Relaxed structures: NaAlH4

One point defect at a time was put into NaAlH4: H vacancy; Na vacancy; Al-on-Na antisite. The perfect cell has 60 atoms. Its lattice was held, and the atoms relaxed.

NaAlH4 (I41/a), relaxed in r2SCAN:
{"group": "I4_1/a", "origin": 2, "cell": {"a": 4.956, "c": 11.043}, "sites": [["Al", "4b", 0, 0.25, 0.625], ["H", "16f", 0.1403, 0.013, 0.7056], ["Na", "4a", 0, 0.25, 0.125]]}

NaAlH4 (I41/a), relaxed in PBEsol:
{"group": "I4_1/a", "origin": 2, "cell": {"a": 4.933, "c": 10.801}, "sites": [["Al", "4b", 0, 0.25, 0.625], ["H", "16f", 0.149, 0.0146, 0.7088], ["Na", "4a", 0, 0.25, 0.125]]}

A neutral H vacancy in NaAlH4 (I41/a), 60-atom cell, spin-polarized, relaxed in r2SCAN:
59
Lattice="-7.4343 -2.4781 5.5216 2.4781 -7.4343 5.5216 7.4343 2.4781 5.5216" pbc="T T T"
H 1.304 -0.701 1.873
Na -0.003 -2.478 2.762
Al 2.485 -0.011 2.759
H 1.782 -3.775 3.646
H -1.778 -1.171 3.648
H 3.186 -1.183 3.649
H -0.696 -3.775 4.644
H 0.701 -1.177 4.631
H 4.256 1.173 4.635
Al 0.001 -4.953 5.529
Na -2.475 -2.485 5.527
Na 2.469 -2.479 5.532
Al -0.001 -0.003 5.517
Al 4.964 0.006 5.524
H 3.786 -5.659 6.398
H -1.175 -5.649 6.416
H -3.796 -4.29 6.379
H 1.186 -4.271 6.415
H -1.192 -0.688 6.389
H 3.794 -0.706 6.406
H 6.124 0.709 6.425
H 1.176 -6.74 7.384
H -1.151 -3.18 7.444
H 3.789 -3.182 7.374
H -3.778 -1.797 7.384
H 1.182 -1.805 7.445
H 6.133 -1.786 7.398
Al 0.004 -7.433 8.279
Na -2.466 -4.951 8.282
Na 2.507 -4.983 8.253
Al 4.948 -2.48 8.276
Na 2.472 0.004 8.278
Al 0.007 -2.479 8.368
H 4.273 -6.265 9.167
H -0.677 -6.247 9.169
H 5.633 -3.653 9.177
H -0.715 -1.256 9.175
H 4.244 -1.309 9.164
H -1.773 -8.603 10.143
H 1.798 -6.254 10.143
H 3.104 -3.661 10.108
H 8.12 -3.647 10.149
H -3.165 -6.252 10.151
H -1.732 -3.627 10.151
H 1.758 -1.277 10.152
Al -2.475 -7.434 11.035
Na 4.945 -4.95 11.042
Na 9.899 -4.948 11.038
Al 2.439 -2.479 11.016
Na 0.005 -4.981 11.067
H -1.304 -6.745 11.935
H 3.65 -6.743 11.932
H 1.273 -3.173 11.918
H 1.305 -5.655 12.917
H 6.257 -5.646 12.916
H 3.647 -4.258 12.906
Na -0.003 -7.44 13.802
Al 2.478 -4.952 13.803
H 3.179 -6.118 14.698

A neutral H vacancy in NaAlH4 (I41/a), 60-atom cell, spin-polarized, relaxed in PBEsol:
59
Lattice="-7.3993 -2.4664 5.4005 2.4664 -7.3993 5.4005 7.3993 2.4664 5.4005" pbc="T T T"
H 1.31 -0.741 1.794
Na -0.003 -2.467 2.702
Al 2.473 -0.008 2.7
H 1.733 -3.765 3.603
H -1.729 -1.159 3.604
H 3.214 -1.166 3.606
H -0.734 -3.766 4.505
H 0.739 -1.163 4.493
H 4.193 1.162 4.496
Na 2.457 -7.388 5.4
Al 0.001 -4.93 5.41
Na -2.459 -2.472 5.408
Na 2.455 -2.468 5.411
Al 0.001 -0.003 5.397
Al 4.944 0.009 5.397
H -1.164 -5.665 6.311
H 3.777 -5.671 6.295
H -3.781 -4.22 6.282
H 1.168 -4.208 6.318
H -1.173 -0.728 6.289
H 3.791 -0.747 6.296
H 6.091 0.748 6.316
H 1.159 -6.665 7.188
H -1.14 -3.203 7.243
H 3.776 -3.208 7.178
H 1.167 -1.759 7.25
H -3.77 -1.741 7.189
H 6.099 -1.737 7.195
Al 0 -7.401 8.096
Na 2.484 -4.952 8.08
Na -2.455 -4.927 8.103
Al 4.927 -2.467 8.09
Na 2.463 0 8.094
Al 0.007 -2.474 8.191
H -0.724 -6.232 9.004
H 4.206 -6.243 9.003
H 5.649 -3.628 9.008
H -0.752 -1.262 9.014
H 4.185 -1.311 8.997
H -1.725 -8.558 9.887
H -3.194 -6.23 9.893
H 1.746 -6.232 9.886
H -1.663 -3.588 9.883
H 3.135 -3.636 9.862
H 8.125 -3.621 9.892
H 1.702 -1.297 9.89
Al -2.463 -7.399 10.792
Na 0.012 -4.953 10.81
Na 4.922 -4.926 10.798
Al 2.434 -2.467 10.787
H -1.304 -6.669 11.705
H 3.629 -6.669 11.704
H 1.278 -3.202 11.697
H 1.309 -5.67 12.598
H 6.235 -5.667 12.594
H 3.622 -4.194 12.588
Na -0.003 -7.401 13.498
Al 2.467 -4.929 13.502
H 3.208 -6.083 14.41

A neutral Na vacancy in NaAlH4 (I41/a), 60-atom cell, spin-polarized, relaxed in r2SCAN:
{"group": "I-4", "cell": {"a": 11.082, "c": 11.043}, "sites": [["Al", "2b", 0, 0, 0.5], ["Al", "2d", 0, 0.5, 0.75], ["Al", "8g", 0.0988, 0.1996, 0.2529], ["Al", "8g", 0.1071, 0.7059, 0.9996], ["H", "8g", 0.0007, 0.355, 0.0794], ["H", "8g", 0.0076, 0.8656, 0.1743], ["H", "8g", 0.0398, 0.8097, 0.9178], ["H", "8g", 0.0434, 0.3026, 0.3404], ["H", "8g", 0.0647, 0.8947, 0.4197], ["H", "8g", 0.0664, 0.3968, 0.831], ["H", "8g", 0.0934, 0.8322, 0.671], ["H", "8g", 0.1003, 0.3316, 0.5824], ["H", "8g", 0.2027, 0.2641, 0.169], ["H", "8g", 0.211, 0.7747, 0.0771], ["Na", "2a", 0, 0, 0], ["Na", "8g", 0.0941, 0.6918, 0.4944], ["Na", "8g", 0.0995, 0.2015, 0.75]]}

A neutral Na vacancy in NaAlH4 (I41/a), 60-atom cell, spin-polarized, relaxed in PBEsol:
{"group": "I-4", "cell": {"a": 11.03, "c": 10.801}, "sites": [["Al", "2b", 0, 0, 0.5], ["Al", "2d", 0, 0.5, 0.75], ["Al", "8g", 0.0994, 0.1994, 0.2528], ["Al", "8g", 0.1071, 0.7052, 0.0024], ["H", "8g", 0.0033, 0.3515, 0.0874], ["H", "8g", 0.0097, 0.8652, 0.1721], ["H", "8g", 0.0412, 0.811, 0.916], ["H", "8g", 0.0489, 0.308, 0.3423], ["H", "8g", 0.0611, 0.8908, 0.4163], ["H", "8g", 0.0649, 0.3941, 0.8341], ["H", "8g", 0.0912, 0.834, 0.6658], ["H", "8g", 0.0967, 0.3348, 0.5836], ["H", "8g", 0.2067, 0.2601, 0.1648], ["H", "8g", 0.214, 0.7742, 0.081], ["Na", "2a", 0, 0, 0], ["Na", "8g", 0.0946, 0.6911, 0.4932], ["Na", "8g", 0.0984, 0.202, 0.7492]]}

A neutral Al-on-Na antisite in NaAlH4 (I41/a), 60-atom cell, relaxed in r2SCAN:
{"group": "I-4", "cell": {"a": 11.082, "c": 11.043}, "sites": [["Al", "2b", 0, 0, 0.5], ["Al", "2c", 0, 0.5, 0.25], ["Al", "2d", 0, 0.5, 0.75], ["Al", "8g", 0.1001, 0.1985, 0.253], ["Al", "8g", 0.1032, 0.7005, 0.9974], ["H", "8g", 0.0028, 0.6294, 0.0811], ["H", "8g", 0.0045, 0.8658, 0.1716], ["H", "8g", 0.0337, 0.8041, 0.9196], ["H", "8g", 0.0356, 0.3024, 0.3359], ["H", "8g", 0.0654, 0.8957, 0.4192], ["H", "8g", 0.0656, 0.3966, 0.8317], ["H", "8g", 0.094, 0.8312, 0.6697], ["H", "8g", 0.0984, 0.3308, 0.5854], ["H", "8g", 0.2008, 0.2686, 0.1716], ["H", "8g", 0.2062, 0.7686, 0.0776], ["Na", "2a", 0, 0, 0], ["Na", "8g", 0.0983, 0.6972, 0.4992], ["Na", "8g", 0.1012, 0.2, 0.751]]}

A neutral Al-on-Na antisite in NaAlH4 (I41/a), 60-atom cell, relaxed in PBEsol:
{"group": "I-4", "cell": {"a": 11.03, "c": 10.801}, "sites": [["Al", "2b", 0, 0, 0.5], ["Al", "2c", 0, 0.5, 0.25], ["Al", "2d", 0, 0.5, 0.75], ["Al", "8g", 0.1, 0.1996, 0.2532], ["Al", "8g", 0.1029, 0.6992, 0.9983], ["H", "8g", 0.0005, 0.6285, 0.0865], ["H", "8g", 0.007, 0.8629, 0.168], ["H", "8g", 0.0354, 0.8061, 0.9174], ["H", "8g", 0.0371, 0.3099, 0.3354], ["H", "8g", 0.0618, 0.8919, 0.4156], ["H", "8g", 0.0627, 0.3935, 0.8355], ["H", "8g", 0.0922, 0.8339, 0.6657], ["H", "8g", 0.0945, 0.3328, 0.5883], ["H", "8g", 0.2044, 0.2665, 0.1681], ["H", "8g", 0.209, 0.7658, 0.0814], ["Na", "2a", 0, 0, 0], ["Na", "8g", 0.0987, 0.6965, 0.4985], ["Na", "8g", 0.1007, 0.1998, 0.7513]]}
